Relaxed structures: BaIrNiCu

In BaIrNiCu, one Ir atom in 8 was replaced by Co or Ag. All runs used one cell of 32 atoms, in which the atoms and the lattice relaxed.

BaIrNiCu (R3m), relaxed in r2SCAN+rVV10:
{"group": "R3m", "cell": {"a": 4.22, "c": 16.067}, "sites": [["Ba", "3a", 0, 0, 0.9993], ["Cu", "3a", 0, 0, 0.1851], ["Ir", "3a", 0, 0, 0.494], ["Ni", "3a", 0, 0, 0.8165]]}

Co substituting for Ir in BaIrNiCu (R3m), 1 in 8, spin-polarized, relaxed in r2SCAN:
{"group": "R3m", "cell": {"a": 8.462, "c": 32.464}, "sites": [["Ba", "3a", 0, 0, 0.0009], ["Ba", "3a", 0, 0, 0.5001], ["Ba", "9b", 0.0054, 0.5027, 0.4994], ["Ba", "9b", 0.1695, 0.3391, 0.3344], ["Co", "3a", 0, 0, 0.2524], ["Cu", "3a", 0, 0, 0.4073], ["Cu", "3a", 0, 0, 0.9087], ["Cu", "9b", 0.0045, 0.5022, 0.9081], ["Cu", "9b", 0.167, 0.334, 0.7409], ["Ir", "3a", 0, 0, 0.7524], ["Ir", "9b", 0.0007, 0.5003, 0.2531], ["Ir", "9b", 0.1667, 0.3334, 0.0864], ["Ni", "3a", 0, 0, 0.0921], ["Ni", "3a", 0, 0, 0.5909], ["Ni", "9b", 0.0001, 0.5001, 0.0915], ["Ni", "9b", 0.1693, 0.3386, 0.9247]]}

Co substituting for Ir in BaIrNiCu (R3m), 1 in 8, spin-polarized, relaxed in PBEsol:
{"group": "R3m", "cell": {"a": 8.401, "c": 31.928}, "sites": [["Ba", "3a", 0, 0, 0.0003], ["Ba", "3a", 0, 0, 0.5003], ["Ba", "9b", 0.0029, 0.5015, 0.4998], ["Ba", "9b", 0.1683, 0.3366, 0.334], ["Co", "3a", 0, 0, 0.2532], ["Cu", "3a", 0, 0, 0.4068], ["Cu", "3a", 0, 0, 0.9073], ["Cu", "9b", 0.0061, 0.503, 0.9076], ["Cu", "9b", 0.1668, 0.3337, 0.7402], ["Ir", "3a", 0, 0, 0.7529], ["Ir", "9b", 0.0003, 0.5001, 0.2532], ["Ir", "9b", 0.1667, 0.3334, 0.0866], ["Ni", "3a", 0, 0, 0.0923], ["Ni", "3a", 0, 0, 0.5915], ["Ni", "9b", 0.0001, 0.5, 0.0921], ["Ni", "9b", 0.1693, 0.3386, 0.9251]]}

Co substituting for Ir in BaIrNiCu (R3m), 1 in 8, spin-polarized, relaxed in r2SCAN+rVV10:
{"group": "R3m", "cell": {"a": 8.428, "c": 32.203}, "sites": [["Ba", "3a", 0, 0, 0.4991], ["Ba", "3a", 0, 0, 0], ["Ba", "9b", 0.0057, 0.5029, 0.499], ["Ba", "9b", 0.1694, 0.3388, 0.3338], ["Co", "3a", 0, 0, 0.2475], ["Cu", "3a", 0, 0, 0.0931], ["Cu", "3a", 0, 0, 0.5916], ["Cu", "9b", 0.0006, 0.5003, 0.0928], ["Cu", "9b", 0.169, 0.338, 0.9256], ["Ir", "3a", 0, 0, 0.7474], ["Ir", "9b", 0.0001, 0.5, 0.7469], ["Ir", "9b", 0.167, 0.334, 0.5802], ["Ni", "3a", 0, 0, 0.4076], ["Ni", "3a", 0, 0, 0.9089], ["Ni", "9b", 0.0055, 0.5028, 0.9083], ["Ni", "9b", 0.1667, 0.3335, 0.7416]]}

Ag substituting for Ir in BaIrNiCu (R3m), 1 in 8, relaxed in r2SCAN:
{"group": "R3m", "cell": {"a": 8.513, "c": 32.377}, "sites": [["Ag", "3a", 0, 0, 0.2475], ["Ba", "3a", 0, 0, 0.0003], ["Ba", "3a", 0, 0, 0.499], ["Ba", "9b", 0.0071, 0.5035, 0.4988], ["Ba", "9b", 0.1698, 0.3395, 0.3337], ["Cu", "3a", 0, 0, 0.0928], ["Cu", "3a", 0, 0, 0.5923], ["Cu", "9b", 0.0007, 0.5003, 0.092], ["Cu", "9b", 0.0048, 0.5024, 0.592], ["Ir", "3a", 0, 0, 0.7477], ["Ir", "9b", 0.0002, 0.5001, 0.7471], ["Ir", "9b", 0.0002, 0.5001, 0.2474], ["Ni", "3a", 0, 0, 0.4078], ["Ni", "3a", 0, 0, 0.909], ["Ni", "9b", 0.1668, 0.3335, 0.7421], ["Ni", "9b", 0.172, 0.3439, 0.2414]]}

Ag substituting for Ir in BaIrNiCu (R3m), 1 in 8, relaxed in PBEsol:
{"group": "R3m", "cell": {"a": 8.464, "c": 31.865}, "sites": [["Ag", "3a", 0, 0, 0.2474], ["Ba", "3a", 0, 0, 0.0003], ["Ba", "3a", 0, 0, 0.499], ["Ba", "9b", 0.0073, 0.5036, 0.4989], ["Ba", "9b", 0.1698, 0.3396, 0.3336], ["Cu", "3a", 0, 0, 0.0934], ["Cu", "3a", 0, 0, 0.5928], ["Cu", "9b", 0.0007, 0.5003, 0.0926], ["Cu", "9b", 0.0044, 0.5022, 0.5926], ["Ir", "3a", 0, 0, 0.7475], ["Ir", "9b", 0.0002, 0.5001, 0.7469], ["Ir", "9b", 0.1667, 0.3333, 0.5805], ["Ni", "3a", 0, 0, 0.4073], ["Ni", "3a", 0, 0, 0.9086], ["Ni", "9b", 0.1667, 0.3335, 0.7416], ["Ni", "9b", 0.1715, 0.3431, 0.241]]}

Ag substituting for Ir in BaIrNiCu (R3m), 1 in 8, relaxed in r2SCAN+rVV10:
{"group": "R3m", "cell": {"a": 8.479, "c": 32.11}, "sites": [["Ag", "3a", 0, 0, 0.2474], ["Ba", "3a", 0, 0, 0.0004], ["Ba", "3a", 0, 0, 0.4989], ["Ba", "9b", 0.0071, 0.5035, 0.4989], ["Ba", "9b", 0.1697, 0.3394, 0.3336], ["Cu", "3a", 0, 0, 0.0932], ["Cu", "3a", 0, 0, 0.5926], ["Cu", "9b", 0.0007, 0.5003, 0.0923], ["Cu", "9b", 0.0044, 0.5022, 0.5925], ["Ir", "3a", 0, 0, 0.7475], ["Ir", "9b", 0.0001, 0.5, 0.2473], ["Ir", "9b", 0.0002, 0.5001, 0.7471], ["Ni", "3a", 0, 0, 0.4074], ["Ni", "3a", 0, 0, 0.9088], ["Ni", "9b", 0.1668, 0.3335, 0.7418], ["Ni", "9b", 0.1717, 0.3435, 0.241]]}
